Relaxed structures: InGaP2

In InGaP2, a fraction x of the P atoms was replaced by Sb. Every composition used one cell of 8 atoms with 4 of these sites, and the atoms and the lattice relaxed.

InGaSbP (R3m), relaxed in PBE:
{"group": "R3m", "cell": {"a": 4.31, "c": 21.01}, "sites": [["Ga", "3a", 0, 0, 0.4929], ["In", "3a", 0, 0, 0.007], ["P", "3a", 0, 0, 0.3794], ["Sb", "3a", 0, 0, 0.8707]]}
